Crystal record: SnGe2S3 (I4/mmm)

This crystal was built from SnGe2Se3 (I4/mmm; itself made from GeSe by substitution) by replacing Se by S.

The geometry is from PBEsol (our DFT code, 420 eV cutoff) under symmetry constraints. Values from the machine-learned potential SevenNet-0 and PBE (GPAW) follow a separate relaxation.

Computing times, on virtual CPUs of a shared Intel Xeon (Granite Rapids) server
Method | k-points | One run
PBEsol (our DFT code) | 7×7×7 | 29 s on 1 CPU
PBE (GPAW) | 7×7×7 | not given
r2SCAN (VASP) | 7×7×7 | not given
SevenNet-0 | n/a | under 1 s on 1 CPU
One run is the wall time to compute the 6-atom cell from scratch, at fixed geometry with those k-points, plus any analysis of its bands, orbitals and charges, which differs between methods.

A machine-learned potential finds that this structure, once disturbed, distorts and gains at least 37 meV per atom. The formation energy's elemental references include the S8 molecule.

The crystal is tetragonal (I4/mmm). Its primitive cell in fractional coordinates:
a, b, c = 3.884, 3.884, 8.689 Å; α, β, γ = 102.92°, 77.08°, 90°
Ge 0.6717 0.3283 0.6566
Ge 0.3283 0.6717 0.3434
S 0.5 0.5 0
S 0.8265 0.1735 0.3471
S 0.1735 0.8265 0.6529
Sn 0 0 0

Sn has 6 S at 2.75 to 2.86 Å; Ge has 6 S at 2.55 to 2.83 Å.

The polar vibrations of monochalcogenides of Ge, Sn or Pb are sensitive to the pseudopotential, the basis and, with a narrow gap or none, the k-mesh. Under one functional, two programs can differ on them by tens of cm⁻¹, and even on whether the cell is stable, so a difference between methods needn't come from the functional. At 0 K, PBEsol finds it unstable, with imaginary vibration at the zone centre (down to 96i cm⁻¹).

Formation energy (eV/atom): PBEsol gives −0.323, SevenNet-0 gives −0.227, PBE gives −0.266
Volume per atom (Å³): PBEsol gives 20.73, SevenNet-0 gives 22.53, PBE gives 21.83
Highest TO phonon at Γ (cm⁻¹): PBEsol gives 224, SevenNet-0 gives 189

It has no band gap in PBEsol.